Relaxed structures: Hf2Zr2Pt3Au

The Pt and Au atoms of Hf2Zr2Pt3Au were arranged in different patterns on the sites that they share. All patterns used one cell of 16 atoms with 8 of these sites, and the atoms and the lattice relaxed.

Hf2Zr2Pt3Au (Fmm2), relaxed in r2SCAN:
{"group": "Fmm2", "cell": {"a": 7.034, "b": 7.047, "c": 12.287}, "sites": [["Au", "4a", 0, 0, 0.11], ["Hf", "8b", 0.25, 0.25, 0.0065], ["Pt", "4a", 0, 0, 0.5997], ["Pt", "8b", 0.25, 0.25, 0.2456], ["Zr", "4a", 0, 0, 0.3462], ["Zr", "4a", 0, 0, 0.8405]]}

Hf2Zr2Pt3Au (Fmm2), relaxed in PBEsol:
{"group": "Fmm2", "cell": {"a": 6.956, "b": 6.967, "c": 12.187}, "sites": [["Au", "4a", 0, 0, 0.1107], ["Hf", "8b", 0.25, 0.25, 0.0046], ["Pt", "4a", 0, 0, 0.6019], ["Pt", "8b", 0.25, 0.25, 0.2444], ["Zr", "4a", 0, 0, 0.3477], ["Zr", "4a", 0, 0, 0.8423]]}

Hf2Zr2Pt3Au (Pmm2), relaxed in r2SCAN:
{"group": "Pmm2", "cell": {"a": 3.52, "b": 7.04, "c": 6.153}, "sites": [["Au", "1d", 0.5, 0.5, 0.5216], ["Hf", "1c", 0.5, 0, 0.9823], ["Hf", "1d", 0.5, 0.5, 0.9945], ["Pt", "1c", 0.5, 0, 0.5137], ["Pt", "2g", 0, 0.2547, 0.7999], ["Zr", "2g", 0, 0.2378, 0.315]]}

Hf2Zr2Pt3Au (Pmm2), relaxed in PBEsol:
{"group": "Pmm2", "cell": {"a": 3.482, "b": 6.968, "c": 6.097}, "sites": [["Au", "1b", 0, 0.5, 0.5237], ["Hf", "1a", 0, 0, 0.9857], ["Hf", "1b", 0, 0.5, 0.9982], ["Pt", "1a", 0, 0, 0.5158], ["Pt", "2h", 0.5, 0.2537, 0.797], ["Zr", "2h", 0.5, 0.2397, 0.3122]]}

Hf2Zr2Pt3Au (Amm2), relaxed in r2SCAN:
{"group": "Amm2", "cell": {"a": 3.519, "b": 7.046, "c": 12.312}, "sites": [["Au", "2a", 0, 0, 0.2393], ["Hf", "2a", 0, 0, 0.0043], ["Hf", "2a", 0, 0, 0.5076], ["Pt", "2a", 0, 0, 0.7434], ["Pt", "4e", 0.5, 0.2492, 0.5999], ["Zr", "4e", 0.5, 0.2385, 0.8423]]}

Hf2Zr2Pt3Au (Amm2), relaxed in PBEsol:
{"group": "Amm2", "cell": {"a": 3.48, "b": 6.968, "c": 12.211}, "sites": [["Au", "2a", 0, 0, 0.2381], ["Hf", "2a", 0, 0, 0.0028], ["Hf", "2a", 0, 0, 0.5054], ["Pt", "2a", 0, 0, 0.7423], ["Pt", "4e", 0.5, 0.2495, 0.6014], ["Zr", "4e", 0.5, 0.2406, 0.8438]]}

Hf2Zr2Pt3Au (P1), relaxed in PBEsol:
16
Lattice="0.0006 -6.9764 -0.0021 6.9788 -0.0006 0.0007 0.0003 3.49 6.0887" pbc="T T T"
Hf 6.94 -0.046 0.001
Zr 1.794 -5.276 1.925
Zr 5.191 -5.264 1.917
Zr 1.778 -1.708 1.879
Zr 5.199 -1.714 1.942
Pt 3.462 -3.488 3.123
Pt 0.013 0.014 3.119
Au 0.015 -3.497 3.192
Pt 3.48 -0.003 3.159
Au 1.731 -1.732 4.813
Pt 5.242 1.753 4.824
Pt 5.26 -1.748 4.871
Pt 1.735 1.734 4.874
Hf 3.532 -3.524 6.018
Hf 3.544 0.042 6.039
Hf 6.922 0.053 6.036
